Relaxed structures: Cd5SSeTe3

Films of Cd5SSeTe3 with (010) faces were cut to different thicknesses. Each has the bulk's composition, and bare surfaces. Indices refer to the conventional cell of the ordered crystal (Cm). The in-plane lattice was held at the bulk's, and all atoms relaxed.

The (010) surface of Cd5SSeTe3 (Cm), 4.4 Å film, relaxed in HSE06:
20
Lattice="22.5002 0.0005 0 -0.0028 6.3105 0 0 0 15.2181" pbc="T T F"
Te 8.949 4.499 5.997
Te 13.619 4.503 6.092
Se 4.47 4.483 6.349
Te 22.447 4.521 6.254
S 18.006 4.473 6.702
Cd 6.678 3.326 7.098
Cd 11.263 3.409 7.109
Cd 2.286 3.424 7.312
Cd 15.857 3.366 7.298
Cd 20.159 3.438 7.426
Cd 8.91 0.283 7.792
Cd 4.608 0.211 7.92
Cd 13.537 0.269 7.906
Cd 17.93 0.171 8.12
Cd 0.014 0.253 8.109
S 6.758 1.318 8.516
Se 15.722 1.328 8.869
Te 11.199 1.366 8.964
Te 2.37 1.348 9.126
Te 20.2 1.344 9.221

The (010) surface of Cd5SSeTe3 (Cm), 4.4 Å film, relaxed in PBEsol:
20
Lattice="22.2488 0.0002 0 -0.0029 6.2385 0 0 0 15.2181" pbc="T T F"
Te 8.842 4.444 5.977
Te 13.477 4.448 6.074
Se 4.415 4.43 6.334
Te 22.195 4.472 6.273
S 17.809 4.422 6.68
Cd 6.602 3.284 7.11
Cd 11.138 3.376 7.102
Cd 15.682 3.326 7.313
Cd 2.26 3.388 7.343
Cd 19.932 3.401 7.459
Cd 8.809 0.282 7.759
Cd 4.559 0.206 7.906
Cd 13.385 0.269 7.875
Cd 17.728 0.165 8.108
Cd 0.015 0.257 8.116
S 6.686 1.303 8.538
Se 15.54 1.311 8.884
Te 11.072 1.352 8.946
Te 2.354 1.329 9.144
Te 19.967 1.325 9.241

The (010) surface of Cd5SSeTe3 (Cm), 4.4 Å film, relaxed in r2SCAN:
20
Lattice="22.4859 0.0006 0 -0.0028 6.2936 0 0 0 15.2181" pbc="T T F"
Te 8.94 4.481 5.973
Te 13.615 4.485 6.07
Se 4.462 4.465 6.345
Te 22.432 4.507 6.26
S 17.999 4.457 6.697
Cd 6.675 3.322 7.105
Cd 11.256 3.405 7.105
Cd 2.282 3.42 7.338
Cd 15.845 3.362 7.309
Cd 20.148 3.433 7.454
Cd 8.907 0.286 7.764
Cd 4.603 0.215 7.909
Cd 13.526 0.273 7.88
Cd 17.92 0.176 8.113
Cd 0.014 0.258 8.113
S 6.757 1.31 8.521
Se 15.707 1.319 8.873
Te 11.191 1.36 8.958
Te 2.373 1.338 9.148
Te 20.185 1.335 9.245

The (010) surface of Cd5SSeTe3 (Cm), 6.7 Å film, relaxed in HSE06:
30
Lattice="22.5002 0.0005 0 -0.0028 6.3105 0 0 0 17.4362" pbc="T T F"
Te 8.86 4.715 6.236
Te 13.628 4.752 6.211
Te 22.472 4.799 6.171
Se 4.58 4.654 6.432
S 17.952 4.638 6.553
Cd 2.306 3.487 6.871
Cd 11.259 3.476 6.859
Cd 20.131 3.504 6.875
Cd 6.663 3.21 7.001
Cd 15.883 3.331 6.958
Te 2.34 1.39 8.718
S 6.706 1.356 8.718
Te 11.221 1.388 8.718
Se 15.803 1.375 8.718
Te 20.178 1.401 8.718
Cd 4.663 6.023 8.718
Cd 17.907 5.985 8.718
Cd 0.001 6.069 8.718
Cd 8.812 6.113 8.718
Cd 13.602 6.1 8.718
Cd 6.663 3.21 10.435
Cd 15.883 3.331 10.479
Cd 2.306 3.487 10.565
Cd 11.259 3.476 10.578
Cd 20.131 3.504 10.561
S 17.952 4.638 10.883
Se 4.58 4.654 11.004
Te 8.86 4.715 11.2
Te 13.628 4.752 11.226
Te 22.472 4.799 11.266

The (010) surface of Cd5SSeTe3 (Cm), 6.7 Å film, relaxed in PBEsol:
30
Lattice="22.2488 0.0002 0 -0.0029 6.2385 0 0 0 17.4362" pbc="T T F"
Te 8.758 4.672 6.244
Te 13.479 4.709 6.219
Te 22.22 4.753 6.18
Se 4.531 4.613 6.43
S 17.75 4.602 6.545
Cd 2.277 3.461 6.928
Cd 11.134 3.455 6.915
Cd 19.906 3.477 6.931
Cd 15.705 3.305 7.012
Cd 6.589 3.184 7.054
Te 2.319 1.349 8.718
S 6.631 1.316 8.718
Se 15.624 1.334 8.718
Te 11.092 1.352 8.718
Te 19.954 1.361 8.718
Cd 4.617 5.925 8.718
Cd 17.706 5.888 8.718
Cd 0.005 5.968 8.718
Cd 8.711 6.018 8.718
Cd 13.443 6.002 8.718
Cd 6.589 3.184 10.382
Cd 15.705 3.305 10.424
Cd 2.277 3.461 10.508
Cd 11.134 3.455 10.522
Cd 19.906 3.477 10.505
S 17.75 4.602 10.891
Se 4.531 4.613 11.007
Te 8.758 4.672 11.192
Te 13.479 4.709 11.217
Te 22.22 4.753 11.257

The (010) surface of Cd5SSeTe3 (Cm), 6.7 Å film, relaxed in r2SCAN:
30
Lattice="22.4859 0.0006 0 -0.0028 6.2936 0 0 0 17.4362" pbc="T T F"
Te 8.853 4.706 6.226
Te 13.622 4.743 6.201
Te 22.458 4.79 6.16
Se 4.578 4.644 6.425
S 17.938 4.632 6.543
Cd 2.303 3.49 6.895
Cd 11.252 3.481 6.881
Cd 20.119 3.508 6.898
Cd 6.66 3.207 7.02
Cd 15.871 3.33 6.98
S 6.703 1.338 8.718
Te 2.342 1.373 8.718
Te 11.212 1.374 8.718
Se 15.789 1.358 8.718
Te 20.165 1.387 8.718
Cd 0.003 6.032 8.718
Cd 4.667 5.991 8.718
Cd 17.891 5.957 8.718
Cd 8.805 6.078 8.718
Cd 13.591 6.064 8.718
Cd 6.66 3.207 10.416
Cd 15.871 3.33 10.456
Cd 2.303 3.49 10.542
Cd 20.119 3.508 10.538
Cd 11.252 3.481 10.555
S 17.938 4.632 10.893
Se 4.578 4.644 11.011
Te 8.853 4.706 11.21
Te 13.622 4.743 11.235
Te 22.458 4.79 11.276

The (010) surface of Cd5SSeTe3 (Cm), 8.9 Å film, relaxed in HSE06:
40
Lattice="22.5002 0.0005 0 -0.0028 6.3105 0 0 0 19.6542" pbc="T T F"
Te 8.844 4.694 6.092
Te 13.669 4.709 6.089
Te 22.455 4.761 6.118
Se 4.574 4.661 6.398
S 17.952 4.632 6.615
Cd 11.26 3.574 6.882
Cd 20.139 3.538 7.033
Cd 2.299 3.555 6.992
Cd 6.669 3.294 7.119
Cd 15.873 3.363 7.113
Cd 13.604 6.236 8.443
Cd 8.818 6.267 8.418
Cd -0.001 6.193 8.534
Cd 4.659 6.147 8.558
Te 11.227 1.469 8.704
Cd 17.906 6.045 8.681
S 6.707 1.416 8.77
Se 15.811 1.417 8.845
Te 2.341 1.462 8.819
Te 20.162 1.453 8.869
Se 4.56 4.572 10.809
Te 8.91 4.608 10.785
Te 13.589 4.617 10.835
S 17.956 4.572 10.884
Te 22.476 4.624 10.95
Cd 6.657 2.89 10.973
Cd 11.251 3.038 11.121
Cd 15.91 2.992 11.097
Cd 2.355 3.081 11.211
Cd 20.069 3.112 11.236
Cd 17.92 0.139 12.535
Cd 4.625 0.208 12.541
Cd 8.89 0.382 12.621
Cd 13.551 0.4 12.662
Cd 0.012 0.419 12.772
S 6.703 1.477 13.039
Se 15.825 1.506 13.256
Te 11.206 1.606 13.536
Te 20.095 1.539 13.562
Te 2.42 1.554 13.565

The (010) surface of Cd5SSeTe3 (Cm), 8.9 Å film, relaxed in PBEsol:
40
Lattice="22.2488 0.0002 0 -0.0029 6.2385 0 0 0 19.6542" pbc="T T F"
Te 8.74 4.643 6.117
Te 13.521 4.657 6.109
Te 22.203 4.71 6.131
Se 4.527 4.615 6.406
S 17.748 4.592 6.611
Cd 11.136 3.557 6.951
Cd 2.272 3.535 7.057
Cd 19.914 3.515 7.095
Cd 6.594 3.273 7.194
Cd 15.697 3.339 7.182
Cd 8.72 6.185 8.431
Cd 0.002 6.109 8.534
Cd 13.444 6.151 8.45
Cd 4.609 6.064 8.565
Te 11.099 1.444 8.731
Cd 17.706 5.961 8.684
Te 2.317 1.436 8.841
S 6.633 1.386 8.8
Se 15.632 1.385 8.871
Te 19.938 1.426 8.888
Se 4.506 4.504 10.783
Te 8.812 4.545 10.766
Te 13.44 4.555 10.813
S 17.756 4.506 10.854
Te 22.222 4.564 10.923
Cd 6.583 2.841 10.97
Cd 15.735 2.945 11.089
Cd 11.128 2.989 11.12
Cd 2.321 3.032 11.204
Cd 19.846 3.066 11.224
Cd 4.574 0.22 12.472
Cd 17.72 0.153 12.46
Cd 8.791 0.396 12.559
Cd 13.397 0.416 12.597
Cd 0.013 0.438 12.703
S 6.625 1.473 13.043
Se 15.653 1.496 13.248
Te 2.398 1.537 13.546
Te 19.866 1.524 13.538
Te 11.08 1.591 13.523

The (010) surface of Cd5SSeTe3 (Cm), 8.9 Å film, relaxed in r2SCAN:
40
Lattice="22.4859 0.0006 0 -0.0028 6.2936 0 0 0 19.6542" pbc="T T F"
Te 8.836 4.682 6.084
Te 13.663 4.696 6.079
Te 22.441 4.75 6.104
Se 4.573 4.649 6.39
S 17.937 4.624 6.6
Cd 11.254 3.587 6.911
Cd 2.296 3.564 7.02
Cd 6.666 3.297 7.149
Cd 15.861 3.365 7.141
Cd 20.128 3.547 7.058
Cd 8.811 6.241 8.416
Cd 13.595 6.209 8.439
Cd 0 6.165 8.526
Cd 4.661 6.121 8.555
Te 11.22 1.458 8.709
Cd 17.89 6.02 8.677
Te 2.342 1.45 8.823
S 6.704 1.404 8.783
Se 15.8 1.404 8.855
Te 20.147 1.442 8.871
Se 4.555 4.55 10.799
Te 8.903 4.589 10.783
Te 13.583 4.597 10.831
S 17.945 4.552 10.871
Te 22.461 4.605 10.945
Cd 6.649 2.872 10.977
Cd 11.244 3.019 11.128
Cd 15.905 2.975 11.099
Cd 2.353 3.062 11.216
Cd 20.056 3.095 11.238
Cd 4.619 0.218 12.513
Cd 17.911 0.151 12.506
Cd 8.887 0.4 12.597
Cd 13.54 0.418 12.635
Cd 0.012 0.44 12.744
S 6.696 1.477 13.054
Se 15.817 1.502 13.264
Te 11.199 1.603 13.55
Te 2.422 1.549 13.575
Te 20.08 1.535 13.57
